Relaxed structures: Si2GeSn

In Si2GeSn, one Ge atom in 7 was replaced by C or Bi. All runs used one cell of 28 atoms, in which the atoms and the lattice relaxed.

C substituting for Ge in Si2GeSn (R3m), 1 in 7, relaxed in PBE (VASP):
{"group": "R3", "cell": {"a": 10.723, "c": 19.981}, "sites": [["C", "3a", 0, 0, 0.8839], ["Ge", "9b", 0.0533, 0.2453, 0.5473], ["Ge", "9b", 0.1453, 0.7234, 0.8839], ["Si", "3a", 0, 0, 0.3697], ["Si", "3a", 0, 0, 0.9804], ["Si", "9b", 0.045, 0.2373, 0.6672], ["Si", "9b", 0.0466, 0.233, 0.0309], ["Si", "9b", 0.1412, 0.7129, 0.0039], ["Si", "9b", 0.1456, 0.7109, 0.3722], ["Sn", "3a", 0, 0, 0.4984], ["Sn", "9b", 0.0562, 0.2383, 0.1622], ["Sn", "9b", 0.1649, 0.7052, 0.5051]]}

Bi substituting for Ge in Si2GeSn (R3m), 1 in 7, relaxed in PBE (VASP):
{"group": "R3", "cell": {"a": 10.947, "c": 20.518}, "sites": [["Bi", "3a", 0, 0, 0.1188], ["Ge", "9b", 0.0449, 0.8112, 0.7841], ["Ge", "9b", 0.1415, 0.4323, 0.1162], ["Si", "3a", 0, 0, 0.6315], ["Si", "3a", 0, 0, 0.9878], ["Si", "9b", 0.0473, 0.81, 0.6659], ["Si", "9b", 0.0488, 0.809, 0.3003], ["Si", "9b", 0.1414, 0.4258, 0.6302], ["Si", "9b", 0.143, 0.4277, 0.998], ["Sn", "3a", 0, 0, 0.5022], ["Sn", "9b", 0.0538, 0.7918, 0.1731], ["Sn", "9b", 0.1407, 0.429, 0.5022]]}
